Relaxed structures: NiO

In NiO, every Ni atom was replaced by Mg, Cu, Zn or Sn. Each began in the structure of NiO, and the atoms and the lattice relaxed within its symmetry.

SnO (R-3m), held on the lattice of NiO, relaxed in PBE (VASP):
{"group": "R-3m", "cell": {"a": 2.97, "c": 7.229}, "sites": [["O", "3b", 0, 0, 0.5], ["Sn", "3a", 0, 0, 0]]}
